Relaxed structures: Mn2FeCoC4

A uniaxial stress strained Mn2FeCoC4 along [001]. Positive strain is tensile. The atoms and the rest of the lattice relaxed, so that the only stress is the imposed one.

Mn2FeCoC4 (I-4), spin-polarized, relaxed in HSE06 (doubtful):
{"group": "I-4", "cell": {"a": 4.328, "c": 8.802}, "sites": [["C", "8g", 0.2284, 0.2548, 0.126], ["Co", "2a", 0, 0, 0], ["Fe", "2c", 0, 0.5, 0.25], ["Mn", "2b", 0, 0, 0.5], ["Mn", "2d", 0, 0.5, 0.75]]}

Mn2FeCoC4 (I-4), -1.2% uniaxial strain along [001], spin-polarized, relaxed in PBEsol:
{"group": "I-4", "cell": {"a": 4.253, "c": 8.359}, "sites": [["C", "8g", 0.2479, 0.748, 0.3741], ["Co", "2a", 0, 0, 0], ["Fe", "2c", 0, 0.5, 0.25], ["Mn", "2b", 0, 0, 0.5], ["Mn", "2d", 0, 0.5, 0.75]]}

Mn2FeCoC4 (I-4), -1.2% uniaxial strain along [001], spin-polarized, relaxed in HSE06 (doubtful):
{"group": "I-4", "cell": {"a": 4.347, "c": 8.694}, "sites": [["C", "8g", 0.2289, 0.2544, 0.1261], ["Co", "2a", 0, 0, 0], ["Fe", "2c", 0, 0.5, 0.25], ["Mn", "2b", 0, 0, 0.5], ["Mn", "2d", 0, 0.5, 0.75]]}

Mn2FeCoC4 (I-4), -2.4% uniaxial strain along [001], spin-polarized, relaxed in PBEsol:
{"group": "I-4", "cell": {"a": 4.273, "c": 8.258}, "sites": [["C", "8g", 0.248, 0.748, 0.3739], ["Co", "2a", 0, 0, 0], ["Fe", "2c", 0, 0.5, 0.25], ["Mn", "2b", 0, 0, 0.5], ["Mn", "2d", 0, 0.5, 0.75]]}

Mn2FeCoC4 (I-4), -2.4% uniaxial strain along [001], spin-polarized, relaxed in HSE06 (doubtful):
{"group": "I-4", "cell": {"a": 4.368, "c": 8.588}, "sites": [["C", "8g", 0.2293, 0.2543, 0.1261], ["Co", "2a", 0, 0, 0], ["Fe", "2c", 0, 0.5, 0.25], ["Mn", "2b", 0, 0, 0.5], ["Mn", "2d", 0, 0.5, 0.75]]}

Mn2FeCoC4 (I-4), -3.6% uniaxial strain along [001], spin-polarized, relaxed in PBEsol:
{"group": "I-4", "cell": {"a": 4.294, "c": 8.156}, "sites": [["C", "8g", 0.248, 0.2519, 0.1262], ["Co", "2a", 0, 0, 0], ["Fe", "2c", 0, 0.5, 0.25], ["Mn", "2b", 0, 0, 0.5], ["Mn", "2d", 0, 0.5, 0.75]]}

Mn2FeCoC4 (I-4), -3.6% uniaxial strain along [001], spin-polarized, relaxed in HSE06 (doubtful):
{"group": "I-4", "cell": {"a": 4.391, "c": 8.482}, "sites": [["C", "8g", 0.2297, 0.2542, 0.1261], ["Co", "2a", 0, 0, 0], ["Fe", "2c", 0, 0.5, 0.25], ["Mn", "2b", 0, 0, 0.5], ["Mn", "2d", 0, 0.5, 0.75]]}

Mn2FeCoC4 (I-4), -3.6% uniaxial strain along [001], other dimensions held, spin-polarized, relaxed in PBEsol:
{"group": "I-4", "cell": {"a": 4.232, "c": 8.156}, "sites": [["C", "8g", 0.2478, 0.2518, 0.1259], ["Co", "2a", 0, 0, 0], ["Fe", "2c", 0, 0.5, 0.25], ["Mn", "2b", 0, 0, 0.5], ["Mn", "2d", 0, 0.5, 0.75]]}

Mn2FeCoC4 (I-4), -3.6% uniaxial strain along [001], other dimensions held, spin-polarized, relaxed in HSE06 (doubtful):
{"group": "I-4", "cell": {"a": 4.328, "c": 8.482}, "sites": [["C", "8g", 0.2314, 0.2532, 0.1257], ["Co", "2a", 0, 0, 0], ["Fe", "2c", 0, 0.5, 0.25], ["Mn", "2b", 0, 0, 0.5], ["Mn", "2d", 0, 0.5, 0.75]]}
